Relaxed structures: MgCd3Te4

Biaxial strain was applied to MgCd3Te4 in the (010) plane. Positive strain is tensile. Indices refer to the conventional cell of the ordered crystal (Cm). On the hexagonal axes of the simpler crystal in which Mg and Cd aren't told apart, (010) is of the type {11-20}. The atoms and the rest of the lattice relaxed, so that the only stress is the imposed one.

MgCd3Te4 (Cm), -1.2% biaxial strain in the (010) plane, relaxed in PBEsol (GPAW):
{"group": "Cm", "cell": {"a": 16.709, "b": 4.629, "c": 7.803, "beta": 117.83}, "sites": [["Cd", "2a", 0.2498, 0.5, 0.0856], ["Cd", "2a", 0.2499, 0, 0.5835], ["Cd", "2a", 0.4994, 0.5, 0.664], ["Mg", "2a", 0.4986, 0, 0.1648], ["Te", "2a", 0.1865, 0.5, 0.3587], ["Te", "2a", 0.1883, 0, 0.8599], ["Te", "2a", 0.4386, 0, 0.7684], ["Te", "2a", 0.4387, 0.5, 0.2652]]}

MgCd3Te4 (Cm), +1.2% biaxial strain in the (010) plane, relaxed in PBEsol (GPAW):
{"group": "Cm", "cell": {"a": 17.115, "b": 4.516, "c": 7.993, "beta": 117.83}, "sites": [["Cd", "2a", 0.2489, 0.5, 0.417], ["Cd", "2a", 0.249, 0, 0.9156], ["Cd", "2a", 0.4995, 0.5, 0.3329], ["Mg", "2a", 0.4999, 0, 0.8318], ["Te", "2a", 0.0627, 0, 0.7272], ["Te", "2a", 0.0628, 0.5, 0.2247], ["Te", "2a", 0.313, 0.5, 0.1501], ["Te", "2a", 0.3141, 0, 0.6508]]}

MgCd3Te4 (Cm), +2.4% biaxial strain in the (010) plane, relaxed in PBEsol (GPAW):
{"group": "Cm", "cell": {"a": 17.318, "b": 4.467, "c": 8.088, "beta": 117.83}, "sites": [["Cd", "2a", 0.0009, 0, 0.6675], ["Cd", "2a", 0.2514, 0.5, 0.0848], ["Cd", "2a", 0.2517, 0, 0.5837], ["Mg", "2a", 0.0006, 0.5, 0.1688], ["Te", "2a", 0.1857, 0.5, 0.3461], ["Te", "2a", 0.1864, 0, 0.8465], ["Te", "2a", 0.4367, 0.5, 0.2752], ["Te", "2a", 0.4367, 0, 0.7774]]}

MgCd3Te4 (Cm), +2.4% biaxial strain in the (010) plane, other dimensions held, relaxed in PBEsol (GPAW):
{"group": "Cm", "cell": {"a": 17.318, "b": 4.57, "c": 8.088, "beta": 117.83}, "sites": [["Cd", "2a", 0.0003, 0, 0.6668], ["Cd", "2a", 0.2507, 0.5, 0.0843], ["Cd", "2a", 0.2511, 0, 0.5833], ["Mg", "2a", 0.0001, 0.5, 0.168], ["Te", "2a", 0.1864, 0.5, 0.3501], ["Te", "2a", 0.187, 0, 0.8503], ["Te", "2a", 0.4372, 0.5, 0.2727], ["Te", "2a", 0.4373, 0, 0.7745]]}
